Relaxed structures: Mg5SSeTe3

A uniaxial stress strained Mg5SSeTe3 along [1-100]. Positive strain is tensile. Indices refer to the conventional cell of the ordered crystal (R3m). The atoms and the rest of the lattice relaxed, so that the only stress is the imposed one.

Mg5SSeTe3 (R3m), relaxed in HSE06 (VASP):
{"group": "R3m", "cell": {"a": 4.371, "c": 53.889}, "sites": [["Mg", "3a", 0, 0, 0.0042], ["Mg", "3a", 0, 0, 0.2041], ["Mg", "3a", 0, 0, 0.3943], ["Mg", "3a", 0, 0, 0.5991], ["Mg", "3a", 0, 0, 0.7991], ["S", "3a", 0, 0, 0.0495], ["Se", "3a", 0, 0, 0.2518], ["Te", "3a", 0, 0, 0.446], ["Te", "3a", 0, 0, 0.6509], ["Te", "3a", 0, 0, 0.8509]]}

Mg5SSeTe3 (R3m), -2.4% uniaxial strain along [1-100], relaxed in HSE06 (VASP):
{"group": "Cm", "cell": {"a": 7.39, "b": 4.42, "c": 18.169, "beta": 96.79}, "sites": [["Mg", "2a", 0.0059, 0, 0.013], ["Mg", "2a", 0.0999, 0.5, 0.7978], ["Mg", "2a", 0.2054, 0, 0.6126], ["Mg", "2a", 0.3019, 0.5, 0.3977], ["Mg", "2a", 0.3952, 0, 0.1833], ["S", "2a", 0.0485, 0, 0.1483], ["Se", "2a", 0.2497, 0, 0.7552], ["Te", "2a", 0.1492, 0.5, 0.9523], ["Te", "2a", 0.3488, 0.5, 0.5521], ["Te", "2a", 0.4454, 0, 0.3377]]}

Mg5SSeTe3 (R3m), -2.4% uniaxial strain along [1-100], relaxed in PBEsol (VASP):
{"group": "Cm", "cell": {"a": 7.37, "b": 4.412, "c": 18.128, "beta": 96.71}, "sites": [["Mg", "2a", 0.006, 0, 0.0134], ["Mg", "2a", 0.0999, 0.5, 0.7978], ["Mg", "2a", 0.2056, 0, 0.6129], ["Mg", "2a", 0.302, 0.5, 0.3976], ["Mg", "2a", 0.3951, 0, 0.1827], ["S", "2a", 0.0484, 0, 0.1489], ["Se", "2a", 0.2496, 0, 0.7556], ["Te", "2a", 0.1491, 0.5, 0.9522], ["Te", "2a", 0.3488, 0.5, 0.5519], ["Te", "2a", 0.4454, 0, 0.337]]}

Mg5SSeTe3 (R3m), -2.4% uniaxial strain along [1-100], relaxed in r2SCAN (VASP):
{"group": "Cm", "cell": {"a": 7.393, "b": 4.423, "c": 18.159, "beta": 96.75}, "sites": [["Mg", "2a", 0.0059, 0, 0.0129], ["Mg", "2a", 0.0998, 0.5, 0.7976], ["Mg", "2a", 0.2054, 0, 0.6127], ["Mg", "2a", 0.3018, 0.5, 0.3978], ["Mg", "2a", 0.3952, 0, 0.1832], ["S", "2a", 0.0486, 0, 0.1482], ["Se", "2a", 0.2497, 0, 0.7552], ["Te", "2a", 0.1492, 0.5, 0.9522], ["Te", "2a", 0.3489, 0.5, 0.5523], ["Te", "2a", 0.4454, 0, 0.3377]]}

Mg5SSeTe3 (R3m), -1.2% uniaxial strain along [1-100], relaxed in HSE06 (VASP):
{"group": "Cm", "cell": {"a": 7.48, "b": 4.395, "c": 18.158, "beta": 97.42}, "sites": [["Mg", "2a", 0.0051, 0, 0.0129], ["Mg", "2a", 0.0995, 0.5, 0.7976], ["Mg", "2a", 0.2047, 0, 0.6125], ["Mg", "2a", 0.3005, 0.5, 0.3976], ["Mg", "2a", 0.3947, 0, 0.1832], ["S", "2a", 0.0491, 0, 0.1484], ["Se", "2a", 0.2508, 0, 0.7553], ["Te", "2a", 0.1501, 0.5, 0.9524], ["Te", "2a", 0.3498, 0.5, 0.5523], ["Te", "2a", 0.4457, 0, 0.3379]]}

Mg5SSeTe3 (R3m), -1.2% uniaxial strain along [1-100], relaxed in PBEsol (VASP):
{"group": "Cm", "cell": {"a": 7.461, "b": 4.385, "c": 18.118, "beta": 97.38}, "sites": [["Mg", "2a", 0.0052, 0, 0.0133], ["Mg", "2a", 0.0997, 0.5, 0.7976], ["Mg", "2a", 0.2049, 0, 0.6127], ["Mg", "2a", 0.3004, 0.5, 0.3974], ["Mg", "2a", 0.3946, 0, 0.1825], ["S", "2a", 0.0491, 0, 0.149], ["Se", "2a", 0.251, 0, 0.7558], ["Te", "2a", 0.15, 0.5, 0.9524], ["Te", "2a", 0.3498, 0.5, 0.5521], ["Te", "2a", 0.4454, 0, 0.3372]]}

Mg5SSeTe3 (R3m), -1.2% uniaxial strain along [1-100], relaxed in r2SCAN (VASP):
{"group": "Cm", "cell": {"a": 7.483, "b": 4.397, "c": 18.15, "beta": 97.41}, "sites": [["Mg", "2a", 0.0051, 0, 0.0128], ["Mg", "2a", 0.0994, 0.5, 0.7975], ["Mg", "2a", 0.2048, 0, 0.6125], ["Mg", "2a", 0.3004, 0.5, 0.3976], ["Mg", "2a", 0.3947, 0, 0.1831], ["S", "2a", 0.0491, 0, 0.1484], ["Se", "2a", 0.2508, 0, 0.7554], ["Te", "2a", 0.1501, 0.5, 0.9524], ["Te", "2a", 0.3499, 0.5, 0.5524], ["Te", "2a", 0.4457, 0, 0.3379]]}

Mg5SSeTe3 (R3m), +1.2% uniaxial strain along [1-100], relaxed in HSE06 (VASP):
{"group": "Cm", "cell": {"a": 7.662, "b": 4.349, "c": 18.115, "beta": 98.53}, "sites": [["Mg", "2a", 0.1059, 0.5, 0.8172], ["Mg", "2a", 0.2022, 0, 0.6029], ["Mg", "2a", 0.2966, 0.5, 0.3879], ["Mg", "2a", 0.4013, 0, 0.2029], ["Mg", "2a", 0.4966, 0.5, 0.9875], ["S", "2a", 0.4501, 0.5, 0.8513], ["Se", "2a", 0.2472, 0.5, 0.2443], ["Te", "2a", 0.0536, 0.5, 0.6616], ["Te", "2a", 0.1482, 0, 0.4472], ["Te", "2a", 0.3483, 0, 0.0471]]}

Mg5SSeTe3 (R3m), +1.2% uniaxial strain along [1-100], relaxed in PBEsol (VASP):
{"group": "Cm", "cell": {"a": 7.642, "b": 4.337, "c": 18.075, "beta": 98.57}, "sites": [["Mg", "2a", 0.1063, 0.5, 0.8179], ["Mg", "2a", 0.2023, 0, 0.603], ["Mg", "2a", 0.2965, 0.5, 0.3877], ["Mg", "2a", 0.4013, 0, 0.2029], ["Mg", "2a", 0.4964, 0.5, 0.9872], ["S", "2a", 0.4498, 0.5, 0.8507], ["Se", "2a", 0.247, 0.5, 0.2438], ["Te", "2a", 0.0539, 0.5, 0.6623], ["Te", "2a", 0.1482, 0, 0.4473], ["Te", "2a", 0.3483, 0, 0.0471]]}

Mg5SSeTe3 (R3m), +1.2% uniaxial strain along [1-100], relaxed in r2SCAN (VASP):
{"group": "Cm", "cell": {"a": 7.665, "b": 4.351, "c": 18.111, "beta": 98.55}, "sites": [["Mg", "2a", 0.1059, 0.5, 0.8172], ["Mg", "2a", 0.2022, 0, 0.6029], ["Mg", "2a", 0.2966, 0.5, 0.3879], ["Mg", "2a", 0.4013, 0, 0.203], ["Mg", "2a", 0.4966, 0.5, 0.9876], ["S", "2a", 0.4501, 0.5, 0.8514], ["Se", "2a", 0.2473, 0.5, 0.2443], ["Te", "2a", 0.0536, 0.5, 0.6616], ["Te", "2a", 0.1482, 0, 0.4471], ["Te", "2a", 0.3483, 0, 0.0471]]}

Mg5SSeTe3 (R3m), +2.4% uniaxial strain along [1-100], relaxed in HSE06 (VASP):
{"group": "Cm", "cell": {"a": 7.753, "b": 4.329, "c": 18.086, "beta": 99.02}, "sites": [["Mg", "2a", 0.106, 0.5, 0.8174], ["Mg", "2a", 0.2035, 0, 0.6031], ["Mg", "2a", 0.2972, 0.5, 0.3882], ["Mg", "2a", 0.4016, 0, 0.2031], ["Mg", "2a", 0.4974, 0.5, 0.9878], ["S", "2a", 0.4498, 0.5, 0.8512], ["Se", "2a", 0.2464, 0.5, 0.2441], ["Te", "2a", 0.0533, 0.5, 0.6613], ["Te", "2a", 0.1472, 0, 0.4469], ["Te", "2a", 0.3475, 0, 0.0469]]}

Mg5SSeTe3 (R3m), +2.4% uniaxial strain along [1-100], relaxed in PBEsol (VASP):
{"group": "Cm", "cell": {"a": 7.733, "b": 4.315, "c": 18.044, "beta": 99.1}, "sites": [["Mg", "2a", 0.1066, 0.5, 0.8181], ["Mg", "2a", 0.2036, 0, 0.6033], ["Mg", "2a", 0.2972, 0.5, 0.3879], ["Mg", "2a", 0.4017, 0, 0.2032], ["Mg", "2a", 0.4972, 0.5, 0.9874], ["S", "2a", 0.4494, 0.5, 0.8506], ["Se", "2a", 0.246, 0.5, 0.2436], ["Te", "2a", 0.0536, 0.5, 0.662], ["Te", "2a", 0.1473, 0, 0.4471], ["Te", "2a", 0.3475, 0, 0.0469]]}

Mg5SSeTe3 (R3m), +2.4% uniaxial strain along [1-100], relaxed in r2SCAN (VASP):
{"group": "Cm", "cell": {"a": 7.756, "b": 4.331, "c": 18.082, "beta": 99.06}, "sites": [["Mg", "2a", 0.106, 0.5, 0.8174], ["Mg", "2a", 0.2035, 0, 0.6031], ["Mg", "2a", 0.2972, 0.5, 0.3881], ["Mg", "2a", 0.4017, 0, 0.2032], ["Mg", "2a", 0.4973, 0.5, 0.9878], ["S", "2a", 0.4498, 0.5, 0.8512], ["Se", "2a", 0.2464, 0.5, 0.2441], ["Te", "2a", 0.0533, 0.5, 0.6613], ["Te", "2a", 0.1472, 0, 0.4468], ["Te", "2a", 0.3475, 0, 0.0468]]}

Mg5SSeTe3 (R3m), +2.4% uniaxial strain along [1-100], other dimensions held, relaxed in HSE06 (VASP):
{"group": "Cm", "cell": {"a": 7.753, "b": 4.371, "c": 18.148, "beta": 98.19}, "sites": [["Mg", "2a", 0.1065, 0.5, 0.8171], ["Mg", "2a", 0.2037, 0, 0.6031], ["Mg", "2a", 0.2967, 0.5, 0.3883], ["Mg", "2a", 0.4018, 0, 0.203], ["Mg", "2a", 0.497, 0.5, 0.9878], ["S", "2a", 0.4507, 0.5, 0.8515], ["Se", "2a", 0.2468, 0.5, 0.2443], ["Te", "2a", 0.0533, 0.5, 0.6612], ["Te", "2a", 0.1466, 0, 0.4469], ["Te", "2a", 0.3469, 0, 0.0468]]}

Mg5SSeTe3 (R3m), +2.4% uniaxial strain along [1-100], other dimensions held, relaxed in PBEsol (VASP):
{"group": "Cm", "cell": {"a": 7.733, "b": 4.36, "c": 18.108, "beta": 98.18}, "sites": [["Mg", "2a", 0.1071, 0.5, 0.8178], ["Mg", "2a", 0.2038, 0, 0.6032], ["Mg", "2a", 0.2966, 0.5, 0.388], ["Mg", "2a", 0.4022, 0, 0.203], ["Mg", "2a", 0.4966, 0.5, 0.9875], ["S", "2a", 0.4503, 0.5, 0.8509], ["Se", "2a", 0.2468, 0.5, 0.2439], ["Te", "2a", 0.0535, 0.5, 0.6618], ["Te", "2a", 0.1465, 0, 0.447], ["Te", "2a", 0.3465, 0, 0.0468]]}

Mg5SSeTe3 (R3m), +2.4% uniaxial strain along [1-100], other dimensions held, relaxed in r2SCAN (VASP):
{"group": "Cm", "cell": {"a": 7.756, "b": 4.373, "c": 18.142, "beta": 98.19}, "sites": [["Mg", "2a", 0.1066, 0.5, 0.8172], ["Mg", "2a", 0.2037, 0, 0.6031], ["Mg", "2a", 0.2967, 0.5, 0.3882], ["Mg", "2a", 0.4019, 0, 0.2031], ["Mg", "2a", 0.4969, 0.5, 0.9879], ["S", "2a", 0.4508, 0.5, 0.8516], ["Se", "2a", 0.2469, 0.5, 0.2443], ["Te", "2a", 0.0533, 0.5, 0.6612], ["Te", "2a", 0.1465, 0, 0.4468], ["Te", "2a", 0.3468, 0, 0.0468]]}
